Crystal record: In2BAl2N5 (I-4m2)

This crystal was modelled from In2GaAl2N5 (I-4m2; itself made from AlN by substitution) by replacing Ga by B.

Method
VASP relaxed the cell in r2SCAN, with PBE PAW potentials (B, N, Al, In_d), a 520 eV cutoff, Gaussian smearing of 0.02 eV. A copy was also relaxed with PBEsol (VASP) and the machine-learned potential PET-OMAD-S.

Computing times, on virtual CPUs of a shared Intel Xeon server
Method | k-points | One run
r2SCAN (VASP) | 8×8×8 | 4.2 min on 1 CPU
PBEsol (VASP) | 8×8×8 | 1.8 min on 1 CPU
r2SCAN+rVV10 (VASP) | 8×8×8 | 4.7 min on 2 CPUs
PET-OMAD-S | n/a | under 1 s on 1 CPU
One run is the wall time to compute the 10-atom cell from scratch, at fixed geometry with those k-points, plus any analysis of its bands, orbitals and charges, which differs between methods.

A machine-learned potential finds that this structure, once disturbed, distorts and gains at least 97 meV per atom.

Structure
data_In2BAl2N5
_symmetry_space_group_name_H-M 'I-4m2'
_symmetry_Int_Tables_number 119
_cell_length_a 3.124
_cell_length_b 3.124
_cell_length_c 23.094
_cell_angle_alpha 90
_cell_angle_beta 90
_cell_angle_gamma 90
loop_
_atom_site_label
_atom_site_fract_x
_atom_site_fract_y
_atom_site_fract_z
N1 0 0.5 0.25
N2 0.5 0 0.1265
N3 0 0.5 0.0351
Al1 0 0 0.4189
B1 0 0 0
In1 0 0 0.1888

Stability
At 0 K, PET-OMAD-S finds it unstable, with imaginary vibration at the zone centre (down to 214i cm⁻¹).

Properties
Property | Method and value
Band gap (eV) | r2SCAN gives 1.42, PBEsol gives 1.03
Formation energy (eV/atom) | r2SCAN gives −0.645, PBEsol gives −0.561, PET-OMAD-S gives −0.555
Volume per atom (Å³) | r2SCAN gives 11.27, PBEsol gives 11.22, PET-OMAD-S gives 11.24
Harmonic-mean electron mass (m_e) | r2SCAN gives 0.219, PBEsol gives 0.185

In r2SCAN the gap is direct; the valence edge is mainly N p; the conduction edge is mainly N s, In s and N p.